Relaxed structures: In3AlGa2P3As3

In In3AlGa2P3As3, one Ga atom in 8 was replaced by Ge or Pb. All runs used one cell of 48 atoms, in which the atoms and the lattice relaxed.

Ge substituting for Ga in In3AlGa2P3As3 (Cm), 1 in 8, relaxed in PBEsol:
48
Lattice="-8.1623 -2.3752 6.6885 2.025 -8.2606 -6.689 10.2022 1.1974 6.6911" pbc="T T T"
In 2.021 -8.259 -4.239
As 2.033 -5.899 -3.233
Ga -4.077 -9.447 -0.799
Ga -2.049 -5.906 -0.791
Ga 2.021 -5.905 -0.786
Al 6.081 -5.897 -0.781
Al -0.001 -2.38 -0.781
P -0.015 -7.078 -0.089
P 4.048 -7.086 -0.097
P 8.102 -7.122 -0.106
P 2.043 -3.546 -0.106
In -4.086 -7.096 2.438
In 8.153 -7.078 2.445
In -2.048 -3.542 2.437
In 2.044 -3.537 2.438
In 6.117 -3.534 2.436
In 10.197 -3.514 2.445
In 4.078 0.003 2.438
In -0.028 -7.076 2.463
In 4.077 -7.065 2.452
As -2.056 -8.282 3.47
As 2.032 -8.265 3.473
As 6.111 -8.264 3.453
As -4.078 -4.737 3.454
As 0 -4.711 3.456
As 4.081 -4.711 3.467
As 8.161 -4.714 3.451
As -2.037 -1.189 3.468
As 2.042 -1.18 3.457
As 6.117 -1.179 3.457
Ge 2.015 -8.248 5.943
Ga -4.087 -4.73 5.896
Ga -0.022 -4.686 5.895
Al 4.084 -4.691 5.907
Al -2.044 -1.17 5.912
Ga 2.034 -1.177 5.9
Ga 6.096 -1.196 5.899
P -2.043 -5.906 6.58
P 6.114 -5.894 6.583
P 2.041 -5.82 6.585
P -4.077 -2.373 6.582
P 4.066 -2.357 6.592
P 8.15 -2.352 6.583
P -0.009 -2.338 6.594
In -0.001 -2.378 9.144
In 4.081 -2.363 9.132
As 2.045 -3.537 10.162
P 2.083 -1.202 13.278

Pb substituting for Ga in In3AlGa2P3As3 (Cm), 1 in 8, relaxed in PBEsol:
48
Lattice="-8.1987 -2.3793 6.7128 2.0392 -8.2921 -6.7132 10.2484 1.196 6.7151" pbc="T T T"
In 2.072 -8.31 -4.191
As 2.039 -5.914 -3.262
Ga -4.035 -9.503 -0.766
Ga -2.077 -5.915 -0.822
Ga 2.024 -5.94 -0.809
Al 6.059 -5.924 -0.805
Al 0.044 -2.427 -0.752
P -0.041 -7.087 -0.143
P 4.051 -7.117 -0.132
P 2.082 -3.596 -0.1
P 7.943 -7.249 -0.034
In -4.1 -7.117 2.445
In -0.053 -7.083 2.402
In 4.126 -7.083 2.416
In -2.057 -3.556 2.444
In 6.134 -3.543 2.437
In 8.148 -7.126 2.498
In 2.061 -3.564 2.451
In 10.237 -3.483 2.499
In 4.11 0.004 2.452
As 2.036 -8.288 3.281
As 8.187 -4.728 3.439
As -2.055 -8.301 3.464
As 6.112 -8.311 3.51
As -4.09 -4.755 3.469
As -0.002 -4.735 3.452
As 4.106 -4.74 3.481
As -2.055 -1.19 3.463
As 2.089 -1.207 3.493
As 6.152 -1.186 3.474
Ga -4.09 -4.753 5.915
Ga -0.043 -4.658 5.896
Al 4.123 -4.686 5.93
Al -2.046 -1.159 5.913
Ga 2.063 -1.194 5.929
Ga 6.107 -1.231 5.925
Pb 2.028 -8.28 5.997
P -2.048 -5.927 6.598
P 6.146 -5.924 6.608
P -4.047 -2.387 6.614
P 4.094 -2.373 6.64
P 8.189 -2.363 6.607
P -0.014 -2.329 6.588
P 2.04 -5.627 6.679
P -7.963 -2.514 6.71
In 0 -2.412 9.136
In 4.106 -2.376 9.189
As 2.049 -3.513 10.241
